Computed properties of InB4N2Sb3 (R3m)

InB4N2Sb3 was derived from GaB4N2P3 (R3m; itself made from BP by substitution) by replacing Ga by In, then replacing P by Sb.

r2SCAN+rVV10: meta-GGA DFT (VASP), gave the structure
BEEF-vdW: plane-wave DFT (VASP), relaxed for itself

Computing times, on virtual CPUs of a shared Intel Xeon server
Method | k-points | One run
r2SCAN+rVV10 (VASP) | 12×12×12 | 3.9 min on 12 CPUs
BEEF-vdW (VASP) | 12×12×12 | 3.7 min on 4 CPUs
r2SCAN (VASP) | 12×12×12 | 5.9 min on 6 CPUs
One run is the wall time to compute the 10-atom cell from scratch, at fixed geometry with those k-points, plus any analysis of its bands, orbitals and charges, which differs between methods.

A machine-learned potential finds that this structure, once disturbed, distorts and gains at least 457 meV per atom. BEEF-vdW is a GGA with nonlocal correlation for dispersion forces, fitted with surface chemistry in mind. The density of states is a broadened average over interpolated bands, and can be 20% or more from the value at the Fermi level itself.

The crystal is trigonal (R3m). Its primitive cell in POSCAR format:
InB4N2Sb3
1.0
1.6108 2.79 0
-1.6108 2.79 0
0 -1.86 16.9402
B N Sb In
4 2 3 1
Direct
0.0079 0.0079 0.0238
0.6101 0.6101 0.8304
0.2132 0.2132 0.6395
0.3802 0.3802 0.1407
0.7224 0.7224 0.1671
0.3504 0.3504 0.0511
0.963 0.963 0.8891
0.5667 0.5667 0.7001
0.1695 0.1695 0.5084
0.7666 0.7666 0.2999

Formation energy (eV/atom): r2SCAN+rVV10 gives 0.578, BEEF-vdW gives 0.669
Volume per atom (Å³): r2SCAN+rVV10 gives 15.23, BEEF-vdW gives 15.92
Density of states at E_F (states/eV per atom): r2SCAN+rVV10 gives 0.16, BEEF-vdW gives 0.17

It has no band gap in r2SCAN+rVV10, and the states at the Fermi level are mainly Sb p and B p.

In r2SCAN+rVV10 it is unstable against its elements.